Relaxed structures: Na2PtO2

One point defect at a time was put into strained Na2PtO2: Na vacancy; Na-on-Pt antisite; Pt interstitial. The perfect cell has 35 atoms. Its lattice was held, and the atoms relaxed.

Na2PtO2 (Immm), under -1.2% of biaxial strain in the (001) plane, relaxed in PBE (VASP):
{"group": "Immm", "cell": {"a": 3.136, "b": 4.587, "c": 9.669}, "sites": [["Na", "4i", 0, 0, 0.3247], ["O", "4j", 0, 0.5, 0.3613], ["Pt", "2a", 0, 0, 0]]}

A neutral Na vacancy in Na2PtO2 (Immm), under -1.2% of biaxial strain in the (001) plane, 35-atom cell, spin-polarized, relaxed in PBE (VASP):
34
Lattice="-4.5867 6.2726 0 6.88 1.5682 -4.8347 -6.88 -1.5682 -4.8347" pbc="T T T"
Pt 0 0 -9.589
O -0.031 1.583 -8.265
O -4.556 4.69 -8.265
Na -2.314 1.54 -7.987
Na -2.272 4.732 -7.987
Na -4.686 -0.12 -6.604
Na 0.1 6.392 -6.604
Na -4.601 3.068 -6.525
Na 0.015 3.204 -6.525
Na 0 0 -6.367
O -2.375 -0.009 -6.215
O -2.293 3.136 -6.188
O -2.212 6.281 -6.215
O -6.894 3.104 -6.141
O 2.308 3.169 -6.141
Pt -2.348 1.566 -4.884
Pt 2.348 1.56 -4.861
Pt -6.934 4.712 -4.861
Pt -2.239 4.707 -4.884
Pt -6.895 1.574 -4.774
Pt 2.308 4.698 -4.774
O -2.397 0.018 -3.592
O -2.19 6.254 -3.592
O -2.293 3.136 -3.54
O 2.27 3.085 -3.482
O -6.856 3.188 -3.482
Na -4.642 0.048 -3.134
Na -0.015 2.899 -3.148
Na -4.572 3.374 -3.148
Na 0.056 6.224 -3.134
Na -2.268 1.532 -1.777
Na -2.318 4.74 -1.777
O -0.043 1.57 -1.222
O -4.544 4.703 -1.222

A neutral Na-on-Pt antisite in Na2PtO2 (Immm), under -1.2% of biaxial strain in the (001) plane, 35-atom cell, spin-polarized, relaxed in PBE (VASP):
{"group": "C2/m", "cell": {"a": 14.113, "b": 9.669, "c": 7.771, "beta": 113.33}, "sites": [["Na", "2a", 0, 0, 0], ["Na", "4g", 0, 0.3196, 0], ["Na", "8j", 0.0667, 0.1814, 0.707], ["Na", "8j", 0.1466, 0.3304, 0.433], ["Na", "8j", 0.2165, 0.1818, 0.1494], ["O", "4h", 0, 0.3648, 0.5], ["O", "8j", 0.0778, 0.15, 0.2299], ["O", "8j", 0.1445, 0.3629, 0.931], ["O", "8j", 0.2089, 0.1378, 0.64], ["Pt", "4i", 0.0723, 0.5, 0.7161], ["Pt", "4i", 0.1392, 0, 0.4212], ["Pt", "4i", 0.2197, 0.5, 0.1457]]}

A neutral Pt interstitial in Na2PtO2 (Immm), under -1.2% of biaxial strain in the (001) plane, 35-atom cell, relaxed in PBE (VASP):
{"group": "C2/m", "cell": {"a": 14.113, "b": 9.669, "c": 7.771, "beta": 113.33}, "sites": [["Na", "4h", 0, 0.1716, 0.5], ["Na", "8j", 0.0802, 0.3116, 0.2437], ["Na", "8j", 0.1366, 0.1851, 0.9279], ["Na", "8j", 0.2182, 0.3222, 0.6465], ["O", "4g", 0, 0.135, 0], ["O", "8j", 0.0785, 0.3614, 0.7077], ["O", "8j", 0.1451, 0.1368, 0.4341], ["O", "8j", 0.2229, 0.3623, 0.1351], ["Pt", "2b", 0, 0.5, 0], ["Pt", "2d", 0, 0.5, 0.5], ["Pt", "4i", 0.0731, 0, 0.2155], ["Pt", "4i", 0.155, 0.5, 0.9197], ["Pt", "4i", 0.2116, 0, 0.6499]]}
